HfTe2Cl2 (C2/m)

HfTe2Cl2 was derived from HfS2Cl2 (C2/m) by replacing S by Te.

The geometry is from r2SCAN+D3(BJ) (VASP, 450 eV cutoff) under symmetry constraints. Values from rev-vdW-DF2 (VASP) follow a separate relaxation.

Computing times, on virtual CPUs of a shared Intel Xeon server
Method | k-points | One run
r2SCAN+D3(BJ) (VASP) | 7×7×6 | 3.5 min on 6 CPUs
rev-vdW-DF2 (VASP) | 7×7×6 | 2.8 min on 6 CPUs
One run is the wall time to compute the 10-atom cell from scratch, at fixed geometry with those k-points, plus any analysis of its bands, orbitals and charges, which differs between methods.

Optical values are for the mean permittivity over polarisations, from direct transitions, broadened by 0.1 eV or more, and lack excitons, local fields and phonons. They have a k-mesh of their own (10×10×8), which can leave them a few per cent off. Free electrons have Gaussian fillings of 0.2 eV here, and an assumed damping of 0.1 eV. In tests on known metals, the reflectance of orange or red light was typically 5 points off, but up to 30 in coloured ones such as copper and gold. In tests on known crystals, the index and extinction at 193 nm were typically 0.1 off, and at times 0.6. The density of states is a broadened average over interpolated bands, and can be 20% or more from the value at the Fermi level itself.

The crystal is monoclinic (C2/m). Its primitive cell in extended XYZ format, in Å:
10
Lattice="3.293 -6.369 -0.1171 3.293 6.369 -0.1171 -2.9237 0 6.6443" pbc="T T T"
Te -0.198 0 2.336
Te 3.86 0 4.074
Te 2.117 0 0.832
Te 1.545 0 5.578
Cl 2.42 -3.547 5
Cl 1.242 3.547 1.41
Cl 1.242 -3.547 1.41
Cl 2.42 3.547 5
Hf 3.293 -4.476 -0.117
Hf 3.293 4.476 -0.117

Property | r2SCAN+D3(BJ) | rev-vdW-DF2
Formation energy (eV/atom) | −1.291 | −1.172
Volume per atom (Å³) | 27.43 | 27.21
Reflectance at 589 nm (%) | 29.1 | 23.7
Refractive index at 589 nm | 2.29 | 2.20
Extinction coefficient at 193 nm | 1.21 | 1.50
Density of states within 0.4 eV of E_F (states/eV per atom) | 0.17 | 0.19

It has no band gap in r2SCAN+D3(BJ), and the states at the Fermi level are mainly Te p and Hf d.